Relaxed structures: K2TiCl6

A uniaxial stress strained K2TiCl6 along [110]. Positive strain is tensile. The atoms and the rest of the lattice relaxed, so that the only stress is the imposed one.

K2TiCl6 (Fm-3m), -1.6% uniaxial strain along [110], relaxed in PBEsol (VASP):
{"group": "Immm", "cell": {"a": 6.761, "b": 6.876, "c": 9.794}, "sites": [["Cl", "4i", 0, 0, 0.2387], ["Cl", "8n", 0.243, 0.2401, 0], ["K", "4j", 0, 0.5, 0.2489], ["Ti", "2a", 0, 0, 0]]}

K2TiCl6 (Fm-3m), -0.8% uniaxial strain along [110], relaxed in PBEsol (VASP):
{"group": "Immm", "cell": {"a": 6.816, "b": 6.872, "c": 9.755}, "sites": [["Cl", "4i", 0, 0, 0.2394], ["Cl", "8n", 0.2416, 0.2401, 0], ["K", "4j", 0, 0.5, 0.2495], ["Ti", "2a", 0, 0, 0]]}

K2TiCl6 (Fm-3m), +0.8% uniaxial strain along [110], relaxed in PBEsol (VASP):
{"group": "Immm", "cell": {"a": 6.868, "b": 6.925, "c": 9.676}, "sites": [["Cl", "4i", 0, 0, 0.2409], ["Cl", "8n", 0.2401, 0.2386, 0], ["K", "4j", 0, 0.5, 0.2495], ["Ti", "2a", 0, 0, 0]]}

K2TiCl6 (Fm-3m), +1.6% uniaxial strain along [110], relaxed in PBEsol (VASP):
{"group": "Immm", "cell": {"a": 6.867, "b": 6.98, "c": 9.637}, "sites": [["Cl", "4i", 0, 0, 0.2416], ["Cl", "8n", 0.2401, 0.2371, 0], ["K", "4j", 0, 0.5, 0.2491], ["Ti", "2a", 0, 0, 0]]}

K2TiCl6 (Fm-3m), +1.6% uniaxial strain along [110], other dimensions held, relaxed in PBEsol (VASP):
{"group": "Immm", "cell": {"a": 6.87, "b": 6.98, "c": 9.716}, "sites": [["Cl", "4i", 0, 0, 0.24], ["Cl", "8n", 0.24, 0.237, 0], ["K", "4j", 0, 0.5, 0.2492], ["Ti", "2a", 0, 0, 0]]}
